Relaxed structures: ZrGeO4

Hydrostatic pressure was applied to ZrGeO4. The atoms and the lattice relaxed at each pressure.

ZrGeO4 (I41/a), at 5 GPa, relaxed in PBEsol (VASP):
{"group": "I4_1/a", "origin": 2, "cell": {"a": 4.839, "c": 10.436}, "sites": [["Ge", "4a", 0, 0.25, 0.125], ["O", "16f", 0.1745, 0.4837, 0.7912], ["Zr", "4b", 0, 0.25, 0.625]]}

ZrGeO4 (I41/a), at 5 GPa, relaxed in LDA (GPAW):
{"group": "I4_1/a", "origin": 2, "cell": {"a": 4.804, "c": 10.325}, "sites": [["Ge", "4a", 0, 0.25, 0.125], ["O", "16f", 0.1774, 0.4831, 0.7901], ["Zr", "4b", 0, 0.25, 0.625]]}

ZrGeO4 (I41/a), at 10 GPa, relaxed in PBEsol (VASP):
{"group": "I4_1/a", "origin": 2, "cell": {"a": 4.812, "c": 10.35}, "sites": [["Ge", "4a", 0, 0.25, 0.125], ["O", "16f", 0.1751, 0.4845, 0.7903], ["Zr", "4b", 0, 0.25, 0.625]]}

ZrGeO4 (I41/a), at 10 GPa, relaxed in LDA (GPAW):
{"group": "I4_1/a", "origin": 2, "cell": {"a": 4.779, "c": 10.245}, "sites": [["Ge", "4b", 0, 0.25, 0.625], ["O", "16f", 0.1782, 0.4839, 0.2893], ["Zr", "4a", 0, 0.25, 0.125]]}

ZrGeO4 (I41/a), at 15 GPa, relaxed in PBEsol (VASP):
{"group": "I4_1/a", "origin": 2, "cell": {"a": 4.787, "c": 10.272}, "sites": [["Ge", "4a", 0, 0.25, 0.125], ["O", "16f", 0.1759, 0.4852, 0.7896], ["Zr", "4b", 0, 0.25, 0.625]]}

ZrGeO4 (I41/a), at 15 GPa, relaxed in LDA (GPAW):
{"group": "I4_1/a", "origin": 2, "cell": {"a": 4.755, "c": 10.172}, "sites": [["Ge", "4a", 0, 0.25, 0.125], ["O", "16f", 0.1792, 0.4847, 0.7885], ["Zr", "4b", 0, 0.25, 0.625]]}
